Relaxed structures: Ga4Al3As7

In Ga4Al3As7, one Al atom in 6 (site 2 of 2) was replaced by Sn or Pb. All runs used one cell of 28 atoms, in which the atoms and the lattice relaxed.

Ga4Al3As7 (P1), relaxed in r2SCAN:
28
Lattice="6.342 -2.8361 -0.0002 -1.269 5.6715 8.8783 -1.2677 -5.6698 8.8774" pbc="T T T"
As 0.633 -0.203 1.904
Ga 5.072 -1.622 2.536
As 3.17 -3.04 3.17
Al 1.269 -1.621 3.805
As -0.635 2.634 4.439
Al 3.805 -4.456 5.072
Al 3.805 1.214 5.073
As 1.903 -0.204 5.707
Ga 0.003 -4.456 6.342
Ga 0.002 1.215 6.342
As 4.44 -3.038 6.974
Ga 2.537 -1.621 7.613
As 0.633 -3.036 8.243
As 0.632 2.635 8.244
Al -1.268 -1.614 8.878
Al -1.269 4.057 8.878
As 3.173 -5.871 9.512
As 3.172 -0.201 9.512
Ga 1.269 -4.456 10.143
Ga 1.269 1.215 10.143
As -0.635 -0.202 10.782
Ga 3.804 -1.621 11.414
As 1.902 -3.039 12.048
Al 0 -1.62 12.683
As -1.903 2.635 13.317
As 0.634 -0.203 14.585
As 3.171 -3.037 15.851
Ga 1.269 -1.62 16.49

Ga4Al3As7 (P1), relaxed in PBEsol:
28
Lattice="6.3349 -2.8335 -0.0012 -1.2691 5.6659 8.8696 -1.2668 -5.663 8.868" pbc="T T T"
As 0.632 -0.199 1.902
Ga 5.066 -1.62 2.532
As 3.168 -3.037 3.163
Al 1.267 -1.619 3.801
As -0.635 2.628 4.435
Al 3.801 -4.452 5.066
Al 3.799 1.213 5.067
As 1.898 -0.204 5.705
Ga 0.003 -4.45 6.335
Ga 0.002 1.214 6.336
As 4.434 -3.031 6.965
Ga 2.534 -1.619 7.605
As 0.633 -3.033 8.233
As 0.632 2.631 8.234
Al -1.268 -1.612 8.868
Al -1.269 4.053 8.869
As 3.166 -5.866 9.502
As 3.165 -0.202 9.503
Ga 1.267 -4.45 10.131
Ga 1.266 1.214 10.132
As -0.636 -0.198 10.771
Ga 3.798 -1.618 11.401
As 1.9 -3.035 12.032
Al -0.001 -1.618 12.669
As -1.903 2.63 13.304
As 0.63 -0.203 14.573
As 3.166 -3.03 15.834
Ga 1.266 -1.617 16.474

Ga4Al3As7 (P1), relaxed in HSE06:
28
Lattice="6.3552 -2.8412 0.0009 -1.27 5.6821 8.8956 -1.27 -5.6828 8.896" pbc="T T T"
As 0.635 -0.206 1.908
Ga 5.083 -1.624 2.542
As 3.176 -3.045 3.18
Al 1.271 -1.624 3.813
As -0.635 2.641 4.448
Al 3.814 -4.466 5.084
Al 3.814 1.217 5.084
As 1.909 -0.204 5.717
Ga 0.002 -4.466 6.355
Ga 0.002 1.217 6.354
As 4.45 -3.048 6.989
Ga 2.543 -1.624 7.627
As 0.634 -3.043 8.261
As 0.634 2.64 8.261
Al -1.27 -1.62 8.896
Al -1.27 4.063 8.896
As 3.181 -5.884 9.531
As 3.181 -0.201 9.531
Ga 1.272 -4.466 10.166
Ga 1.272 1.217 10.166
As -0.635 -0.206 10.804
Ga 3.813 -1.625 11.438
As 1.906 -3.046 12.076
Al 0.001 -1.625 12.709
As -1.905 2.641 13.343
As 0.639 -0.204 14.612
As 3.18 -3.048 15.885
Ga 1.273 -1.625 16.522

Sn substituting for Al (site 2 of 2) in Ga4Al3As7 (P1), 1 in 6, relaxed in r2SCAN:
28
Lattice="6.3755 -2.8727 0.0088 -1.2768 5.714 8.9629 -1.2628 -5.7455 8.9851" pbc="T T T"
As 0.63 -0.238 1.933
Ga 5.117 -1.685 2.62
As 3.185 -3.087 3.223
Al 1.278 -1.653 3.85
As 5.733 -0.191 4.481
Al 3.813 -4.533 5.106
As 1.9 -0.203 5.749
Ga 0.022 1.263 6.37
As 4.426 -2.992 6.928
Ga 2.541 -1.594 7.678
As 0.756 -3.188 8.306
As 0.632 2.64 8.323
Sn 5.106 -4.507 8.981
Al -1.27 4.079 8.961
As 3.198 -0.224 9.618
As 3.105 -6.07 9.687
Ga 1.315 1.249 10.238
Ga 1.268 -4.548 10.308
As -0.585 -0.129 11.025
Ga 3.8 -1.63 11.563
As 1.921 -3.098 12.19
Al 0.024 -1.671 12.85
As -1.908 2.645 13.473
Al 2.556 -4.527 14.11
As 0.658 -0.253 14.758
Ga -1.273 1.161 15.346
As 3.201 -3.123 16.035
Ga 1.28 -1.702 16.654

Sn substituting for Al (site 2 of 2) in Ga4Al3As7 (P1), 1 in 6, relaxed in PBEsol:
28
Lattice="6.3668 -2.8737 0.0059 -1.282 5.7096 8.956 -1.2574 -5.7304 8.9727" pbc="T T T"
As 0.629 -0.235 1.931
Ga 5.113 -1.684 2.614
As 3.184 -3.083 3.213
Al 1.28 -1.65 3.844
As 5.719 -0.2 4.478
Al 3.812 -4.529 5.096
As 1.893 -0.205 5.747
Ga 0.022 1.263 6.368
As 4.418 -2.989 6.924
Ga 2.537 -1.59 7.674
As 0.752 -3.18 8.293
As 0.628 2.639 8.316
Sn -1.266 -1.627 8.963
Al -1.272 4.078 8.952
As 3.188 -0.222 9.61
As 3.099 -6.057 9.672
Ga 1.311 1.251 10.223
Ga 1.268 -4.532 10.293
As -0.589 -0.12 11.01
Ga 3.791 -1.625 11.547
As 1.918 -3.09 12.173
Al 0.022 -1.664 12.833
As -1.91 2.644 13.458
Al 2.551 -4.516 14.092
As 0.649 -0.245 14.742
Ga -1.277 1.167 15.327
As 3.192 -3.11 16.015
Ga 1.278 -1.69 16.63

Sn substituting for Al (site 2 of 2) in Ga4Al3As7 (P1), 1 in 6, relaxed in HSE06:
28
Lattice="6.4188 -2.8785 0.0071 -1.2886 5.7238 8.9504 -1.2684 -5.7453 8.967" pbc="T T T"
As 0.632 -0.231 1.938
Ga 5.136 -1.695 2.618
As 3.195 -3.094 3.222
Al 1.289 -1.656 3.85
As -0.64 2.701 4.45
Al 3.827 -4.538 5.101
As 1.925 -0.199 5.742
Ga 0.022 1.265 6.343
As 4.461 -2.982 6.901
Ga 2.58 -1.599 7.665
As 0.787 -3.187 8.297
As 0.615 2.643 8.303
Sn 5.139 -4.528 8.95
Al -1.282 4.089 8.953
As 3.217 -0.212 9.606
As 3.117 -6.078 9.671
Ga 1.312 1.252 10.219
Ga 1.289 -4.558 10.295
As -0.594 -0.12 10.992
Ga 3.836 -1.627 11.546
As 1.942 -3.092 12.172
Al 0.031 -1.66 12.812
As 4.491 -0.215 13.468
Al 2.587 -4.527 14.086
As 0.654 -0.25 14.728
Ga -1.275 1.169 15.33
As 3.218 -3.111 16.013
Ga 1.269 -1.704 16.628

Pb substituting for Al (site 2 of 2) in Ga4Al3As7 (P1), 1 in 6, spin-polarized, relaxed in r2SCAN:
28
Lattice="6.4047 -2.8681 0.0022 -1.2808 5.7296 8.9673 -1.2843 -5.7508 8.9803" pbc="T T T"
As 0.61 -0.228 1.946
Ga 5.109 -1.699 2.641
As 3.176 -3.094 3.224
Al 1.271 -1.649 3.86
As -0.627 2.722 4.437
Al 3.798 -4.529 5.109
As 1.91 -0.173 5.744
Ga 0.017 1.289 6.325
As 4.44 -2.907 6.815
Ga 2.575 -1.588 7.659
As 0.859 -3.242 8.28
As 0.602 2.631 8.305
Pb 5.118 -4.514 8.958
Al 5.118 1.222 8.973
As 3.198 -0.207 9.619
As 3.036 -6.152 9.718
Ga 1.306 1.268 10.238
Ga 1.268 -4.579 10.304
As -0.57 -0.056 11.085
Ga 3.826 -1.603 11.577
As 1.929 -3.088 12.17
Al 0.037 -1.644 12.838
As 4.469 -0.196 13.506
Al 2.564 -4.51 14.098
As 0.66 -0.268 14.771
Ga -1.264 1.16 15.359
As 3.202 -3.102 16.034
Ga 1.243 -1.721 16.677

Pb substituting for Al (site 2 of 2) in Ga4Al3As7 (P1), 1 in 6, spin-polarized, relaxed in PBEsol:
28
Lattice="6.4012 -2.8719 -0.0012 -1.292 5.7214 8.9498 -1.2815 -5.7428 8.965" pbc="T T T"
As 0.611 -0.227 1.941
Ga 5.11 -1.703 2.635
As 3.176 -3.095 3.211
Al 1.272 -1.654 3.849
As -0.637 2.715 4.433
Al 3.793 -4.533 5.097
As 1.901 -0.18 5.736
Ga 0.014 1.285 6.315
As 4.432 -2.915 6.813
Ga 2.567 -1.591 7.647
As 0.843 -3.235 8.264
As 0.598 2.629 8.287
Pb 5.116 -4.51 8.944
Al 5.109 1.21 8.95
As 3.188 -0.214 9.599
As 3.043 -6.138 9.7
Ga 1.301 1.263 10.209
Ga 1.266 -4.575 10.281
As -0.578 -0.053 11.064
Ga 3.813 -1.608 11.55
As 1.924 -3.09 12.142
Al 0.032 -1.65 12.813
As 4.454 -0.206 13.476
Al 2.555 -4.512 14.071
As 0.643 -0.271 14.746
Ga -1.278 1.155 15.323
As 3.19 -3.101 16.002
Ga 1.239 -1.719 16.644
